Crystal record: CaZn2GeSi (I-4m2)

CaZn2GeSi was derived from CaZn2AlSi (I-4m2) by replacing Al by Ge.

We optimised the atoms and lattice with plane-wave r2SCAN in our DFT code, keeping the symmetry. For comparison we relaxed it with the hybrid HSE06 (our DFT code).

Computing times, on virtual CPUs of a shared AMD EPYC server
Method | k-points | One run
r2SCAN (our DFT code) | 9×9×9 | 53 s on 1 CPU
r2SCAN+SOC (our DFT code) | 9×9×9 | 4.3 min on 12 CPUs
HSE06 (our DFT code) | 7×7×7 | 41 s on 4 CPUs
One run is the wall time to compute the 5-atom cell from scratch, at fixed geometry with those k-points, plus any analysis of its bands, orbitals and charges, which differs between methods.

A machine-learned potential finds that this structure, once disturbed, distorts and gains at least 11 meV per atom. The plasma energy is the unscreened one, from the bands' slopes on the Fermi surface, which was sampled on a fine grid of its own, and not on the k-mesh. It is not the plasmon's energy, which is shifted by transitions between bands. Among metals that have been measured, Drude fits to optical data mostly come within 10% of such values for simple and noble metals. They are up to about 40% lower for transition metals and their compounds, and lower still for strongly correlated ones. The mean over directions is a root mean square, and can be far from the value in any one direction: here the values in the basal plane and along c differ by a factor of up to 3.7. The product ρλ of resistivity and mean free path follows from the Fermi surface alone, which was sampled on a fine grid of its own, and not on the k-mesh. It assumes one mean free path λ for all electrons, and gives neither ρ nor λ by itself. The smaller it is, the less resistivity a thin film's or wire's surfaces add. As a guide to real films it is rough: among metals that have been measured, fits to resistivity against thickness match it for some, and are larger for most, at times tenfold. The mean over directions is a harmonic one, and can be far from the value in any one direction: here the values in the basal plane and along c differ more than tenfold. HSE06 tends to make a metal's bands too wide and its moments too large, so a GGA is often nearer to measurement.

data_CaZn2GeSi
_symmetry_space_group_name_H-M 'I-4m2'
_symmetry_Int_Tables_number 119
_cell_length_a 4.154
_cell_length_b 4.154
_cell_length_c 10.806
_cell_angle_alpha 90
_cell_angle_beta 90
_cell_angle_gamma 90
loop_
_atom_site_label
_atom_site_fract_x
_atom_site_fract_y
_atom_site_fract_z
Ge1 0.5 0 0.25
Si1 0 0.5 0.25
Ca1 0 0 0
Zn1 0 0 0.3885

At 0 K, PBEsol in our DFT code finds it unstable, with imaginary vibration at the zone centre (down to 46i cm⁻¹).

Method | Formation energy (eV/atom) | Volume per atom (Å³) | Drude plasma energy (mean over directions), in eV | Resistivity times mean free path, ρλ (mean over directions), in 10⁻¹⁶ Ω m²
r2SCAN | −0.239 | 18.65 | 5.50 | 17.9
HSE06 | −0.190 | 19.08 | n/a | n/a

It has no band gap in r2SCAN. It has none in HSE06 either. GAM in the program VASP disagrees on the formation energy, giving 0.087 eV/atom.